Relaxed structures: Sr3Hf2SnO9

Biaxial strain was applied to Sr3Hf2SnO9 in the (0001) plane. Positive strain is tensile. Indices refer to the conventional cell of the ordered crystal (P-3m1). On the cubic axes of the simpler crystal in which Sn and Hf aren't told apart, (0001) is of the type {111}. The atoms and the rest of the lattice relaxed, so that the only stress is the imposed one.

Sr3Hf2SnO9 (P-3m1), -1.6% biaxial strain in the (0001) plane, relaxed in PBEsol (VASP):
{"group": "P-3m1", "cell": {"a": 5.683, "c": 7.169}, "sites": [["Hf", "2d", "1/3", "2/3", 0.1675], ["O", "3e", 0, 0.5, 0], ["O", "6i", 0.1662, 0.3324, 0.3334], ["Sn", "1b", 0, 0, 0.5], ["Sr", "1a", 0, 0, 0], ["Sr", "2d", "1/3", "2/3", 0.6655]]}

Sr3Hf2SnO9 (P-3m1), -0.8% biaxial strain in the (0001) plane, relaxed in PBEsol (VASP):
{"group": "P-3m1", "cell": {"a": 5.729, "c": 7.12}, "sites": [["Hf", "2d", "1/3", "2/3", 0.1675], ["O", "3e", 0, 0.5, 0], ["O", "6i", 0.1663, 0.3326, 0.3334], ["Sn", "1b", 0, 0, 0.5], ["Sr", "1a", 0, 0, 0], ["Sr", "2d", "1/3", "2/3", 0.6658]]}

Sr3Hf2SnO9 (P-3m1), +0.8% biaxial strain in the (0001) plane, relaxed in PBEsol (VASP):
{"group": "P-3m1", "cell": {"a": 5.821, "c": 7.028}, "sites": [["Hf", "2d", "1/3", "2/3", 0.1675], ["O", "3e", 0, 0.5, 0], ["O", "6i", 0.1664, 0.3328, 0.3334], ["Sn", "1b", 0, 0, 0.5], ["Sr", "1a", 0, 0, 0], ["Sr", "2d", "1/3", "2/3", 0.6661]]}

Sr3Hf2SnO9 (P-3m1), +1.6% biaxial strain in the (0001) plane, relaxed in PBEsol (VASP):
{"group": "P-3m1", "cell": {"a": 5.868, "c": 6.985}, "sites": [["Hf", "2d", "1/3", "2/3", 0.1675], ["O", "3e", 0, 0.5, 0], ["O", "6i", 0.1665, 0.333, 0.3334], ["Sn", "1b", 0, 0, 0.5], ["Sr", "1a", 0, 0, 0], ["Sr", "2d", "1/3", "2/3", 0.6662]]}

Sr3Hf2SnO9 (P-3m1), +1.6% biaxial strain in the (0001) plane, other dimensions held, relaxed in PBEsol (VASP):
{"group": "P-3m1", "cell": {"a": 5.868, "c": 7.073}, "sites": [["Hf", "2d", "1/3", "2/3", 0.1672], ["O", "3e", 0, 0.5, 0], ["O", "6i", 0.1666, 0.3332, 0.3333], ["Sn", "1b", 0, 0, 0.5], ["Sr", "1a", 0, 0, 0], ["Sr", "2d", "1/3", "2/3", 0.6655]]}
